Relaxed structures from a DFT study of interstitial Cl in ZrO2 (P21/c)

They can include metastable forms and reference structures, such as a clean host or a free molecule. Learned potentials proposed many of the starting structures, and made any amorphous part.

A periodic cell (ClO48Zr24, charge -1), relaxed in r2SCAN:
73
Lattice="6.0144 -5.2253 -5.2696 6.0144 5.2253 -5.2696 3.4302 0 10.5104" pbc="T T T"
O 8.477 0.778 -7.117
Zr 10.224 -0.218 -6.777
Zr 7.313 -2.812 -6.365
Zr 7.38 2.372 -6.428
O 9.078 -1.782 -6.116
O 10.942 1.261 -5.393
O 6.209 -1.22 -5.21
O 11.371 -1.25 -5.144
O 6.288 3.935 -5.149
O 8.142 1.645 -4.586
O 7.837 -3.159 -4.353
Zr 9.79 -2.371 -4.178
Zr 9.785 2.809 -4.199
Zr 6.915 0.223 -3.798
Zr 12.076 0.207 -3.757
O 8.708 -0.795 -3.493
O 8.255 3.652 -2.917
O 5.382 1.35 -2.831
O 10.528 1.366 -2.786
O 5.324 -3.883 -2.738
O 5.859 -1.338 -2.571
O 10.978 -1.313 -2.524
O 5.722 3.925 -2.512
O 7.733 -4.337 -1.913
O 2.528 0.914 -1.856
O 7.715 0.907 -1.882
O 12.834 0.895 -1.83
Zr 4.294 -0.19 -1.58
Zr 9.413 -0.203 -1.554
Zr 14.557 -0.224 -1.528
Zr 6.649 2.49 -1.194
Zr 6.482 -2.827 -1.134
O 3.194 -1.948 -1.042
O 8.234 -1.745 -0.867
O 8.116 3.748 -0.501
O 5.127 1.351 -0.261
O 10.074 1.287 -0.161
O 5.486 -1.301 0.054
O 10.543 -1.275 0.082
Cl 3.162 -0.005 0.682
O 7.278 -3.54 0.751
O 7.351 1.703 0.761
O 12.387 1.767 0.801
Zr 8.973 -2.406 1.064
Zr 8.995 2.865 1.147
Zr 6.081 0.256 1.437
Zr 11.215 0.207 1.47
Zr 0.844 0.172 1.596
O 7.774 -0.895 1.773
O 12.926 -0.872 1.755
O 7.746 4.299 1.93
O 9.617 -3.889 2.491
O 9.647 1.337 2.486
O 4.544 1.417 2.498
O 10.103 -1.353 2.699
O 4.927 -1.311 2.702
O 10.142 3.902 2.729
O 6.829 0.897 3.386
Zr 3.373 -0.294 3.73
Zr 8.535 -0.205 3.685
Zr 5.634 -2.819 4.124
Zr 5.621 2.395 4.12
O 7.353 -1.735 4.409
O 7.352 3.493 4.447
O 9.163 -3.978 5.14
O 4.058 1.255 5.124
O 9.195 1.286 5.086
O 4.551 -1.278 5.355
O 6.378 1.742 6.036
Zr 8.12 -2.384 6.337
Zr 8.103 2.826 6.33
Zr 5.202 0.239 6.764
O 6.958 -0.823 7.008

A periodic cell (ClO48Zr24, charge +1), relaxed in r2SCAN:
73
Lattice="6.0144 -5.2253 -5.2696 6.0144 5.2253 -5.2696 3.4302 0 10.5104" pbc="T T T"
O 8.55 0.969 -7.157
Zr 10.202 -0.186 -6.748
O 9.008 -1.62 -5.981
O 10.924 1.315 -5.377
O 6.272 -1.314 -5.171
O 11.424 -1.211 -5.142
O 6.166 3.854 -5.077
O 8.188 1.619 -4.565
O 8.203 -3.553 -4.504
Zr 9.941 -2.333 -4.172
Zr 9.849 2.79 -4.107
Zr 6.995 0.184 -3.801
Zr 12.122 0.233 -3.737
O 8.649 -0.967 -3.394
O 8.406 3.93 -3.095
O 5.463 1.334 -2.826
O 10.529 1.332 -2.756
O 5.32 -3.887 -2.726
O 5.864 -1.343 -2.553
O 11.004 -1.331 -2.534
O 5.716 3.889 -2.455
O 2.757 1.275 -2.166
O 7.708 -4.303 -1.888
O 7.759 0.931 -1.886
O 12.879 0.937 -1.851
Zr 4.394 -0.083 -1.695
Zr 9.421 -0.234 -1.523
Zr 14.548 -0.227 -1.488
Zr 6.487 -2.822 -1.107
Zr 6.612 2.435 -1.135
O 2.991 -1.68 -0.77
O 8.187 -1.692 -0.791
O 8.15 3.66 -0.598
O 5.021 1.375 -0.205
O 10.082 1.281 -0.134
Cl 2.597 -0.006 0.007
O 10.545 -1.282 0.096
O 5.347 -1.243 0.065
O 7.283 -3.529 0.755
O 7.323 1.695 0.753
O 12.443 1.689 0.751
Zr 8.979 -2.394 1.076
Zr 8.99 2.865 1.143
Zr 6.08 0.23 1.45
Zr 11.206 0.232 1.485
Zr 0.779 0.076 1.691
O 7.748 -0.936 1.813
O 12.866 -0.935 1.85
O 7.77 4.307 1.92
O 4.474 1.318 2.443
O 9.666 -3.894 2.508
O 9.626 1.332 2.496
O 4.941 -1.329 2.721
O 10.097 -1.33 2.717
O 10.138 3.906 2.789
O 6.842 0.918 3.317
Zr 8.506 -0.233 3.699
Zr 3.391 -0.253 3.752
Zr 10.776 -2.791 4.07
Zr 10.687 2.333 4.134
Zr 5.623 2.363 4.09
Zr 5.633 -2.832 4.155
O 7.331 -1.698 4.475
O 7.292 3.531 4.478
O 9.203 1.214 5.104
O 4.051 1.277 5.125
O 9.272 -3.979 5.163
O 4.548 -1.279 5.375
O 6.458 1.575 5.842
Zr 8.127 -2.406 6.337
Zr 8.008 2.793 6.364
Zr 5.209 0.253 6.753
O 6.909 -0.923 7.118

A periodic cell (ClO48Zr24, charge +3), relaxed in r2SCAN:
73
Lattice="6.0144 -5.2253 -5.2696 6.0144 5.2253 -5.2696 3.4302 0 10.5104" pbc="T T T"
O 8.604 0.846 -6.974
Zr 10.56 -0.187 -6.908
O 9.031 -1.654 -6.073
O 11.027 1.294 -5.418
Cl 8.608 -0.036 -5.268
O 11.416 -1.289 -5.205
O 6.279 3.926 -5.171
O 6.186 -1.322 -5.12
O 8.158 -3.49 -4.48
O 8.168 1.637 -4.45
Zr 9.945 -2.539 -4.151
Zr 12.11 0.212 -3.77
O 8.62 -0.868 -3.592
Zr 6.652 0.172 -3.636
O 5.416 -3.895 -2.778
O 10.499 1.322 -2.782
O 5.262 1.362 -2.699
O 10.931 -1.372 -2.562
O 5.937 3.838 -2.57
O 5.785 -1.353 -2.491
O 7.651 0.822 -1.87
O 7.697 -4.39 -1.841
O 2.504 0.903 -1.801
O 12.808 0.855 -1.843
Zr 14.526 -0.222 -1.564
Zr 4.187 -0.232 -1.484
Zr 9.448 -0.178 -1.531
Zr 6.571 -2.823 -1.117
Zr 6.545 2.363 -1.093
O 8.284 -1.737 -0.887
O 3.042 -1.765 -0.789
O 8.255 3.447 -0.829
O 10.059 1.242 -0.125
O 4.919 1.267 -0.099
O 5.424 -1.261 0.106
O 10.584 -1.271 0.095
O 7.285 -3.481 0.798
O 7.265 1.717 0.802
O 12.365 1.703 0.848
Zr 3.938 -2.373 1.109
Zr 9.005 -2.413 1.08
Zr 8.995 2.817 1.095
Zr 0.998 0.198 1.487
Zr 6.121 0.184 1.534
Zr 11.198 0.152 1.505
O 2.684 -0.925 1.801
O 7.841 -0.884 1.808
O 12.989 -0.858 1.846
O 7.783 4.324 1.795
O 9.619 -3.891 2.496
O 4.52 1.293 2.524
O 9.709 1.338 2.533
O 5.009 -1.369 2.742
O 10.113 3.897 2.718
O 10.149 -1.354 2.756
O 6.845 0.868 3.444
Zr 3.415 -0.251 3.744
Zr 8.536 -0.242 3.739
Zr 10.681 -2.889 4.131
Zr 5.636 2.375 4.149
Zr 10.707 2.493 4.127
Zr 5.627 -2.845 4.157
O 7.346 -1.775 4.44
O 7.359 3.481 4.44
O 9.206 -3.999 5.134
O 4.066 1.256 5.135
O 9.219 1.26 5.173
O 4.549 -1.287 5.374
O 6.378 1.744 6.069
Zr 8.085 2.838 6.335
Zr 8.056 -2.428 6.356
Zr 5.199 0.219 6.766
O 6.93 -0.868 7.085

A periodic cell (ClO48Zr24, atomic moments summing to 0.9 μB), relaxed in r2SCAN:
73
Lattice="6.0144 -5.2253 -5.2696 6.0144 5.2253 -5.2696 3.4302 0 10.5104" pbc="T T T"
O 8.465 0.755 -7.096
Zr 10.221 -0.232 -6.789
Zr 7.32 -2.803 -6.358
Zr 7.385 2.378 -6.432
O 9.096 -1.796 -6.113
O 10.963 1.236 -5.397
O 6.216 -1.209 -5.208
O 6.289 3.957 -5.152
O 11.384 -1.271 -5.144
O 8.153 1.687 -4.568
O 7.844 -3.161 -4.336
Zr 9.887 2.729 -4.258
Zr 9.78 -2.361 -4.153
Zr 6.92 0.24 -3.788
Zr 12.098 0.195 -3.759
Zr 6.788 -4.995 -3.688
O 8.71 -0.767 -3.499
O 8.323 3.8 -3.027
O 5.364 1.353 -2.792
O 10.534 1.36 -2.788
O 5.3 -3.867 -2.733
O 5.865 -1.332 -2.577
O 10.979 -1.314 -2.53
O 5.76 3.907 -2.508
O 7.713 -4.358 -1.891
O 7.698 0.927 -1.867
O 2.521 0.889 -1.827
O 12.828 0.872 -1.828
Zr 4.278 -0.226 -1.591
Zr 9.408 -0.188 -1.554
Zr 14.568 -0.22 -1.548
Zr 6.514 -2.819 -1.145
O 3.23 -1.995 -1.085
Zr 6.514 2.419 -1.12
O 8.249 -1.743 -0.876
O 8.174 3.589 -0.696
O 5.028 1.304 -0.185
O 10.07 1.292 -0.16
O 5.49 -1.311 0.054
O 10.548 -1.262 0.083
Cl 3.099 -0.088 0.713
O 7.27 -3.511 0.764
O 7.289 1.727 0.8
O 12.374 1.784 0.807
Zr 8.974 -2.392 1.076
Zr 8.993 2.838 1.108
Zr 6.067 0.231 1.486
Zr 11.22 0.209 1.476
O 12.956 -0.848 1.745
O 7.781 -0.874 1.775
O 7.795 4.337 1.836
O 9.619 -3.878 2.504
O 9.64 1.345 2.48
O 4.506 1.406 2.531
O 4.919 -1.315 2.7
O 10.109 -1.35 2.703
O 10.145 3.893 2.717
O 6.803 0.872 3.423
Zr 8.54 -0.196 3.692
Zr 3.417 -0.23 3.776
Zr 5.642 -2.818 4.126
Zr 5.627 2.413 4.132
O 7.362 -1.744 4.396
O 7.375 3.479 4.413
O 9.156 -3.968 5.14
O 4.053 1.273 5.147
O 9.203 1.297 5.103
O 4.552 -1.255 5.357
O 6.368 1.771 6.057
Zr 8.11 -2.368 6.328
Zr 8.108 2.825 6.324
Zr 5.199 0.248 6.779
O 6.964 -0.801 6.993

A periodic cell (ClO48Zr24, charge +2, atomic moments summing to 0.9 μB), relaxed in r2SCAN:
73
Lattice="6.0144 -5.2253 -5.2696 6.0144 5.2253 -5.2696 3.4302 0 10.5104" pbc="T T T"
O 8.527 0.939 -7.12
Zr 10.196 -0.199 -6.755
O 9.025 -1.676 -6.011
O 10.919 1.297 -5.376
O 6.278 -1.298 -5.171
O 11.433 -1.229 -5.155
O 6.177 3.887 -5.101
O 8.2 -3.579 -4.481
O 8.173 1.675 -4.535
Zr 9.949 -2.343 -4.166
Zr 9.894 2.754 -4.13
Zr 7.002 0.198 -3.792
Zr 12.123 0.22 -3.74
Zr 6.732 -5.101 -3.6
O 8.672 -0.939 -3.428
O 5.438 1.341 -2.809
O 10.523 1.326 -2.751
O 5.291 -3.871 -2.716
O 5.891 -1.354 -2.562
O 11.014 -1.342 -2.535
O 5.745 3.883 -2.469
O 2.709 1.141 -2.035
O 7.678 -4.333 -1.863
O 7.721 0.89 -1.857
O 12.85 0.886 -1.827
Zr 4.449 -0.124 -1.678
Zr 9.423 -0.232 -1.524
Zr 14.55 -0.223 -1.517
Zr 6.506 -2.827 -1.101
Zr 6.571 2.416 -1.12
O 8.217 -1.727 -0.814
O 2.984 -1.646 -0.793
O 8.222 3.556 -0.751
O 5.007 1.338 -0.177
O 10.072 1.276 -0.132
Cl 2.586 -0.001 0
O 5.359 -1.255 0.064
O 10.556 -1.276 0.094
O 7.252 -3.483 0.795
O 7.279 1.746 0.802
O 12.411 1.726 0.776
Zr 8.982 -2.391 1.081
Zr 8.992 2.842 1.111
Zr 6.079 0.222 1.48
Zr 11.205 0.231 1.487
O 7.778 -0.887 1.79
O 12.907 -0.892 1.82
O 7.819 4.358 1.835
O 2.458 -1.143 2.025
O 9.67 -3.884 2.521
O 4.467 1.324 2.466
O 9.614 1.341 2.498
O 4.943 -1.343 2.711
O 10.105 -1.327 2.715
O 10.146 3.9 2.767
O 6.795 0.867 3.396
Zr 3.417 -0.213 3.746
Zr 8.506 -0.221 3.703
Zr 10.736 -2.757 4.093
Zr 10.68 2.342 4.13
Zr 5.621 2.382 4.121
Zr 5.631 -2.835 4.152
O 7.361 -1.742 4.438
O 7.335 3.479 4.43
O 9.195 1.228 5.118
O 4.038 1.27 5.141
O 9.255 -3.971 5.168
O 4.561 -1.271 5.361
O 6.393 1.667 5.981
Zr 8.107 -2.398 6.334
Zr 8.042 2.808 6.352
Zr 5.182 0.212 6.756
O 6.934 -0.894 7.097

A periodic cell (ClO96Zr48, charge -1), relaxed in r2SCAN:
145
Lattice="-4.2916 10.4506 -5.2504 -4.2916 -10.4506 -5.2504 -6.8758 0 10.5295" pbc="T T T"
Zr -7.764 0.163 -8.894
O -8.887 -1.297 -7.73
O -6.903 -4.332 -7.066
O -6.877 0.872 -7.127
Zr -10.394 -0.208 -6.724
Zr -7.973 -2.735 -6.393
Zr -8.088 2.39 -6.367
O -6.359 3.479 -6.087
O -6.502 -1.48 -5.702
O -4.557 -9.224 -5.352
O -4.54 -3.909 -5.365
O -4.53 1.25 -5.353
O -9.666 1.286 -5.363
O -4.539 6.483 -5.376
O -9.22 -1.245 -5.112
O -7.298 -3.504 -4.454
O -7.319 1.703 -4.464
O -7.352 6.964 -4.421
Zr -5.601 -7.611 -4.146
Zr -10.763 -2.393 -4.136
Zr -5.611 -2.366 -4.062
Zr -5.611 2.82 -4.146
Zr -5.633 8.055 -4.142
Zr -8.509 -4.97 -3.73
Zr -3.383 -4.985 -3.73
Zr -8.517 0.208 -3.711
Zr -3.382 0.23 -3.72
Zr -8.53 5.434 -3.709
Zr -3.389 5.436 -3.743
O -11.932 -0.831 -3.46
O -6.79 -6.097 -3.429
O -6.79 4.352 -3.439
O -6.844 -0.923 -3.273
O -10.084 1.334 -2.753
O -4.922 6.594 -2.766
O -4.982 -9.102 -2.714
O -10.104 -3.883 -2.731
O -4.944 -3.888 -2.703
O -4.954 1.348 -2.725
O -4.459 -6.564 -2.511
O -9.613 -1.346 -2.5
O -4.463 -1.334 -2.474
O -9.616 3.886 -2.502
O -4.466 3.886 -2.504
O -7.76 -4.331 -1.802
O -2.629 -4.349 -1.798
O -12.932 0.908 -1.809
O -7.747 0.917 -1.801
O -2.626 0.873 -1.801
O -7.764 6.109 -1.8
Zr -6.049 -5.444 -1.512
Zr -11.186 -0.221 -1.529
Zr -6.054 -0.217 -1.468
Zr -6.007 5.05 -1.511
Zr -8.984 -2.822 -1.063
Zr -3.811 -2.836 -1.077
Zr -8.914 2.425 -1.096
Zr -3.801 2.403 -1.091
Zr -8.973 7.615 -1.081
O -12.266 -1.975 -1.003
O -7.231 -6.961 -0.802
O -7.239 -1.737 -0.753
O -2.078 -1.743 -0.81
O -7.193 3.534 -0.788
O -2.073 3.484 -0.817
O -7.258 8.71 -0.796
O -10.385 1.326 -0.156
O -10.526 -3.994 -0.081
O -5.384 -3.962 -0.087
O -5.368 1.29 -0.088
O -10.549 6.501 -0.098
O -5.327 6.553 -0.142
O -10.058 -6.509 0.147
O -4.886 -6.501 0.118
O -9.995 -1.304 0.127
O -4.907 -1.266 0.144
O -10.073 3.969 0.132
O -4.872 3.99 0.126
Cl -12.341 -0.037 0.737
O -8.206 -8.7 0.827
O -8.15 1.746 0.846
O -3.051 1.757 0.837
O -8.213 6.967 0.838
O -8.201 -3.505 0.852
O -13.642 2.083 0.981
Zr -6.47 -7.626 1.111
Zr -11.707 -2.438 1.129
Zr -6.486 -2.396 1.134
Zr -11.692 2.849 1.143
Zr -6.452 2.855 1.123
Zr -9.392 -5.016 1.548
Zr -9.384 0.24 1.523
Zr -4.245 0.232 1.54
Zr -9.399 5.427 1.529
O -7.654 -6.102 1.831
O -7.665 -0.868 1.835
O -2.543 -0.866 1.811
O -7.649 4.362 1.811
O -12.762 4.465 1.798
O -13.226 -1.623 2.43
O -10.957 -3.88 2.536
O -5.814 -3.891 2.538
O -5.822 1.355 2.542
O -10.965 6.591 2.524
O -10.927 1.402 2.559
O -10.489 -6.566 2.774
O -10.537 -1.321 2.757
O -5.341 -1.345 2.763
O -10.505 3.893 2.76
O -5.327 3.894 2.762
O -10.48 9.121 2.764
O -8.687 5.999 3.44
O -8.65 -4.372 3.488
O -8.641 0.862 3.47
O -3.517 0.882 3.464
Zr -6.911 -0.209 3.748
Zr -6.92 5.002 3.744
Zr -6.91 -5.453 3.751
Zr -12.064 -5.426 3.755
Zr -12.094 -0.309 3.785
Zr -12.057 5.022 3.755
Zr -9.802 7.585 4.123
Zr -9.85 -8.034 4.206
Zr -9.825 -2.825 4.17
Zr -9.837 2.386 4.167
Zr -4.688 2.412 4.172
O -8.08 -7.005 4.444
O -8.094 -1.742 4.447
O -8.081 3.461 4.452
O -6.247 1.267 5.171
O -10.964 -6.423 5.37
O -10.918 -1.282 5.404
O -5.771 -1.263 5.388
O -10.918 3.943 5.394
O -10.897 9.142 5.412
O -9.033 6.831 5.972
O -9.09 -3.452 6.096
O -9.078 1.739 6.097
Zr -7.341 -2.382 6.373
Zr -7.348 2.827 6.386
Zr -5.102 0.236 6.799
O -8.525 -0.866 7.084
O -8.533 4.337 7.101
O -6.696 1.346 7.798
Zr -7.767 -0.226 9.011

A periodic cell (ClO96Zr48, charge +1), relaxed in r2SCAN:
145
Lattice="-4.2916 10.4506 -5.2504 -4.2916 -10.4506 -5.2504 -6.8758 0 10.5295" pbc="T T T"
Zr -7.812 0.082 -8.816
O -8.865 -1.34 -7.688
O -6.888 -4.298 -7.075
O -6.896 0.91 -7.114
Zr -10.418 -0.199 -6.724
Zr -8.111 2.397 -6.351
Zr -8.077 -2.82 -6.313
O -6.393 3.494 -6.033
O -6.472 -1.607 -5.848
O -4.523 -3.957 -5.361
O -9.658 1.274 -5.377
O -4.523 1.262 -5.364
O -4.571 6.453 -5.358
O -4.468 -9.206 -5.344
O -9.231 -1.263 -5.101
O -7.307 1.702 -4.462
O -7.327 -3.521 -4.431
O -7.382 6.928 -4.445
Zr -5.619 -7.626 -4.154
Zr -10.776 -2.391 -4.129
Zr -5.611 -2.393 -4.101
Zr -5.608 2.832 -4.135
Zr -5.695 8.021 -4.117
Zr -8.469 0.206 -3.752
Zr -8.535 -4.999 -3.709
Zr -3.377 -5.019 -3.728
Zr -3.38 0.22 -3.719
Zr -8.559 5.422 -3.711
Zr -3.385 5.438 -3.726
O -6.812 -6.115 -3.429
O -11.989 -0.899 -3.373
O -6.821 4.331 -3.414
O -6.815 -0.919 -3.339
O -10.025 1.345 -2.791
O -4.988 -9.123 -2.726
O -10.116 -3.86 -2.717
O -4.949 -3.903 -2.728
O -4.949 1.342 -2.73
O -4.943 6.572 -2.731
O -4.479 -6.586 -2.513
O -9.61 -1.323 -2.501
O -4.468 -1.347 -2.496
O -9.652 3.884 -2.499
O -4.474 3.89 -2.502
O -12.725 1.272 -2.139
O -2.629 -4.363 -1.819
O -7.783 -4.326 -1.8
O -7.751 0.903 -1.806
O -2.617 0.888 -1.811
O -7.776 6.124 -1.812
Zr -11.078 -0.078 -1.661
Zr -6.06 -5.444 -1.521
Zr -6.047 -0.221 -1.489
Zr -6.037 5.036 -1.517
Zr -3.828 -2.851 -1.102
Zr -8.977 -2.817 -1.074
Zr -8.901 2.437 -1.111
Zr -3.817 2.4 -1.097
Zr -8.988 7.624 -1.094
O -7.264 -6.928 -0.805
O -2.113 -1.75 -0.811
O -7.267 -1.71 -0.764
O -7.215 3.531 -0.781
O -2.08 3.496 -0.806
O -7.285 8.747 -0.772
O -12.483 -1.671 -0.748
O -10.462 1.363 -0.159
O -5.413 -3.965 -0.103
O -10.562 -3.936 -0.09
O -5.385 1.285 -0.1
O -10.551 6.516 -0.094
O -5.377 6.522 -0.103
Cl -12.876 0.002 0.033
O -10.072 -6.488 0.131
O -4.922 -6.51 0.122
O -4.919 -1.277 0.123
O -10.127 -1.238 0.118
O -10.024 4.005 0.128
O -4.893 3.974 0.125
O -8.133 -8.82 0.632
O -8.223 -3.49 0.828
O -13.276 1.675 0.799
O -3.042 1.724 0.794
O -8.19 1.755 0.833
O -8.204 6.965 0.806
Zr -6.514 -7.623 1.081
Zr -6.488 -2.392 1.12
Zr -11.534 2.897 1.121
Zr -6.476 2.858 1.124
Zr -11.648 -2.437 1.197
Zr -9.396 -5.005 1.532
Zr -9.389 0.232 1.512
Zr -4.257 0.227 1.514
Zr -9.38 5.486 1.54
O -7.704 -6.141 1.843
O -7.688 -0.881 1.837
O -2.549 -0.889 1.825
O -7.675 4.37 1.841
O -12.845 4.279 1.868
O -13.048 -1.279 2.2
O -10.971 -3.89 2.541
O -5.829 -3.885 2.524
O -10.99 1.327 2.488
O -5.838 1.355 2.519
O -10.997 6.569 2.54
O -5.354 3.91 2.749
O -10.501 -6.555 2.758
O -10.517 -1.335 2.759
O -5.357 -1.337 2.751
O -10.475 3.89 2.76
O -10.482 9.132 2.811
O -8.638 -4.329 3.437
O -8.656 0.878 3.449
O -3.5 0.913 3.375
O -8.627 6.178 3.431
Zr -6.919 -5.431 3.746
Zr -6.924 -0.213 3.742
Zr -6.928 5.026 3.748
Zr -12.075 -5.44 3.768
Zr -12.078 -0.267 3.793
Zr -12.092 4.972 3.759
Zr -9.826 -8.007 4.104
Zr -4.695 2.403 4.125
Zr -9.817 -2.836 4.185
Zr -9.836 2.379 4.169
Zr -9.936 7.561 4.178
O -8.126 -6.874 4.533
O -8.114 -1.72 4.473
O -8.123 3.514 4.464
O -6.261 1.291 5.149
O -10.908 -6.509 5.389
O -10.921 -1.285 5.402
O -5.782 -1.256 5.386
O -10.921 3.941 5.395
O -11.008 9.094 5.459
O -9.053 6.878 6.015
O -9.058 -3.507 6.086
O -9.068 1.728 6.079
Zr -7.346 -2.373 6.382
Zr -7.364 2.841 6.365
Zr -5.104 0.273 6.759
O -8.527 -0.873 7.105
O -8.543 4.334 7.115
O -6.668 1.343 7.792
Zr -7.791 -0.226 9.04

A periodic cell (ClO96Zr48, charge +3), relaxed in r2SCAN:
145
Lattice="-4.2916 10.4506 -5.2504 -4.2916 -10.4506 -5.2504 -6.8758 0 10.5295" pbc="T T T"
Zr -7.682 0.212 -8.973
O -8.762 -1.329 -7.759
O -6.921 -4.343 -7.051
O -6.929 0.879 -7.063
Zr -10.336 -0.198 -6.768
Zr -8.127 -2.826 -6.347
Zr -8.107 2.402 -6.337
O -6.377 -1.741 -6.067
O -6.361 3.499 -6.142
O -4.558 -9.213 -5.355
O -4.527 1.263 -5.371
O -4.532 6.494 -5.377
O -4.526 -3.953 -5.323
O -9.686 1.278 -5.347
O -9.185 -1.256 -5.124
O -7.379 -3.476 -4.416
O -7.353 1.762 -4.437
O -7.331 6.977 -4.446
Zr -5.603 2.824 -4.164
Zr -5.701 -7.649 -4.129
Zr -10.755 -2.382 -4.119
Zr -5.682 -2.366 -4.146
Zr -5.609 8.073 -4.137
Zr -8.463 5.44 -3.777
Zr -8.562 -5.006 -3.713
Zr -8.546 0.228 -3.719
Zr -3.386 0.217 -3.721
Zr -3.385 5.443 -3.723
Zr -3.679 -5.033 -3.614
O -6.757 4.37 -3.475
O -6.815 -6.075 -3.424
O -11.959 -0.853 -3.413
O -6.812 -0.847 -3.44
O -4.958 -9.091 -2.727
O -10.13 -3.876 -2.713
O -5.067 -3.849 -2.694
O -10.117 1.349 -2.711
O -4.966 1.341 -2.744
O -4.953 6.578 -2.736
O -4.532 -6.553 -2.476
O -9.632 -1.339 -2.487
O -4.48 -1.347 -2.52
O -9.531 3.853 -2.537
O -4.467 3.877 -2.517
O -2.68 -4.369 -1.851
O -7.839 -4.368 -1.759
O -12.928 0.939 -1.779
O -7.785 0.851 -1.792
O -2.64 0.852 -1.816
O -7.782 6.077 -1.808
Zr -6.132 -5.44 -1.456
Zr -11.212 -0.218 -1.512
Zr -6.051 -0.226 -1.513
Zr -6.036 5.007 -1.518
Zr -8.993 -2.824 -1.068
Zr -3.826 -2.81 -1.086
Zr -8.916 2.37 -1.086
Zr -3.842 2.383 -1.111
Zr -8.895 7.652 -1.1
O -7.266 -6.974 -0.785
O -7.245 -1.758 -0.796
O -2.083 -1.756 -0.817
O -12.388 -1.742 -0.798
O -7.22 3.478 -0.815
O -2.111 3.464 -0.828
O -7.203 8.724 -0.794
O -10.554 -3.967 -0.077
O -5.386 -3.957 -0.098
O -10.555 1.283 -0.087
O -5.413 1.257 -0.106
O -10.453 6.538 -0.134
O -5.399 6.496 -0.104
O -10.066 -6.493 0.147
O -4.918 -6.494 0.116
O -10.07 -1.263 0.139
O -4.909 -1.278 0.115
O -10.081 3.952 0.09
O -4.907 3.955 0.123
O -8.22 -8.699 0.835
O -13.369 -3.484 0.84
O -8.223 1.742 0.836
O -3.103 1.729 0.815
O -13.36 1.758 0.832
O -8.193 6.985 0.847
O -8.232 -3.5 0.903
Zr -6.478 -7.64 1.105
Zr -11.645 -2.399 1.122
Zr -6.487 -2.4 1.102
Zr -11.561 2.695 1.138
Zr -6.471 2.826 1.116
Zr -9.416 -5.054 1.531
Zr -9.365 0.197 1.547
Zr -4.261 0.2 1.538
Zr -9.368 5.453 1.527
O -12.883 4.372 1.703
O -12.82 -0.863 1.829
O -7.663 -0.879 1.832
O -2.514 -0.87 1.816
O -7.678 4.342 1.821
O -7.626 -6.089 1.872
O -5.771 -3.894 2.492
O -10.96 1.318 2.541
O -5.834 1.33 2.529
O -10.988 6.566 2.501
O -10.908 -3.871 2.57
O -5.345 -1.358 2.747
O -10.57 3.866 2.729
O -10.487 -6.57 2.797
O -10.507 -1.326 2.759
O -5.354 3.874 2.756
O -10.475 9.114 2.754
O -8.65 0.862 3.471
O -3.499 0.872 3.453
O -8.67 6.08 3.457
Zr -6.629 -5.403 3.626
O -8.587 -4.371 3.572
Zr -6.912 -0.213 3.745
Zr -6.921 5.008 3.743
Zr -12.106 -5.454 3.77
Zr -12.102 -0.204 3.754
Zr -12.053 5.059 3.772
Zr -9.947 -8.113 4.176
Zr -9.902 -2.712 4.165
Zr -9.826 2.397 4.179
Zr -4.697 2.379 4.158
Zr -9.818 7.624 4.173
O -8.176 -6.862 4.467
O -8.11 -1.758 4.465
O -8.104 3.485 4.458
O -6.262 1.275 5.165
Cl -8.589 -5.245 5.278
O -11.02 -6.536 5.432
O -10.918 -1.283 5.385
O -5.749 -1.239 5.375
O -10.919 3.969 5.376
O -10.919 9.176 5.385
O -9.021 -3.574 6.092
O -9.086 1.744 6.097
Zr -7.247 -2.343 6.372
Zr -7.363 2.828 6.376
Zr -5.092 0.247 6.799
O -8.544 -0.931 7.077
O -8.514 4.37 7.092
O -6.71 1.335 7.795
Zr -7.8 -0.249 8.999
